Crystal record: ZrNb2CN2 (Imm2)

The starting structure is that of NbN (Fm-3m), with 1/3 of the Nb replaced by Zr and 1/3 of the N replaced by C in one ordered arrangement.

Method
We optimised the atoms and lattice with plane-wave r2SCAN in our DFT code, keeping the symmetry. For comparison we relaxed it with PBEsol (our DFT code).

Computing times, on virtual CPUs of a shared AMD EPYC server
Method | k-points | One run
r2SCAN (our DFT code) | 13×13×13 | 3.1 min on 1 CPU
r2SCAN (VASP) | 13×13×13 | not given
PBEsol (our DFT code) | 13×13×13 | 1.8 min on 1 CPU
r2SCAN+rVV10 (our DFT code) | 13×13×13 | 87 s on 1 CPU
HSE06 (our DFT code) | 11×11×11 | 68 s on 8 CPUs
RPA@r2SCAN (VASP) | n/a | not given
PBEsol+DMFT (w2dynamics) | 12×12×12 | not given
One run is the wall time to compute the 6-atom cell from scratch, at fixed geometry with those k-points, plus any analysis of its bands, orbitals and charges, which differs between methods. The RPA's time for a cell covers about twenty starts of its program, on the primitive cell and several k-meshes, which count as one run. DMFT's k-points and times are for primitive cells, which can have fewer atoms, and one run covers its bands and all the iterations of its loop.

The formation energy's elemental references include diamond-cubic C. The plasma energy is the unscreened one, from the bands' slopes on the Fermi surface, which was sampled on a fine grid of its own, and not on the k-mesh. It is not the plasmon's energy, which is shifted by transitions between bands. Among metals that have been measured, Drude fits to optical data mostly come within 10% of such values for simple and noble metals. They are up to about 40% lower for transition metals and their compounds, and lower still for strongly correlated ones. The mean over directions is a root mean square. The product ρλ of resistivity and mean free path follows from the Fermi surface alone, which was sampled on a fine grid of its own, and not on the k-mesh. It assumes one mean free path λ for all electrons, and gives neither ρ nor λ by itself. The smaller it is, the less resistivity a thin film's or wire's surfaces add. As a guide to real films it is rough: among metals that have been measured, fits to resistivity against thickness match it for some, and are larger for most, at times tenfold. The mean over directions is a harmonic one.

Properties
Method | Formation energy (eV/atom) | Volume per atom (Å³) | Drude plasma energy (mean over directions), in eV | Resistivity times mean free path, ρλ (mean over directions), in 10⁻¹⁶ Ω m²
r2SCAN | −1.246 | 11.42 | 6.60 | 9.14
PBEsol | −1.227 | 11.15 | 6.80 | 8.61

It has no band gap in r2SCAN, and the states at the Fermi level are mainly Nb d. It has none in HSE06 either. Dynamical mean-field theory (PBEsol+DMFT in w2dynamics; U = 3.1 eV and J = 0.48 eV on Nb d; a static U of 6 eV on N p) describes the paramagnet at 600 K. Such results depend on U and J, and some true Mott insulators stay metals. The paramagnet is a Fermi liquid. It has a mass enhancement of 1.1 and no large unscreened d moment.

Stability
At 0 K, PBEsol finds an imaginary vibration in a supercell of 384 atoms, which may only come from too few k-points. The RPA's numerical error is about 5 meV per atom in a crystal with a clear gap and 15 in one without, or at times three times that, so it doesn't resolve smaller differences. In RPA@r2SCAN (VASP), at the r2SCAN geometry, this crystal's formation energy from the elements is −1.173 eV/atom.

Structure
data_ZrNb2CN2
_symmetry_space_group_name_H-M 'Imm2'
_symmetry_Int_Tables_number 44
_cell_length_a 3.179
_cell_length_b 4.452
_cell_length_c 9.682
_cell_angle_alpha 90
_cell_angle_beta 90
_cell_angle_gamma 90
loop_
_atom_site_label
_atom_site_fract_x
_atom_site_fract_y
_atom_site_fract_z
C1 0 0 0.999
N1 0 0 0.3317
N2 0 0 0.6678
Zr1 0.5 0 0.1631
Nb1 0.5 0 0.4931
Nb2 0 0.5 0.3454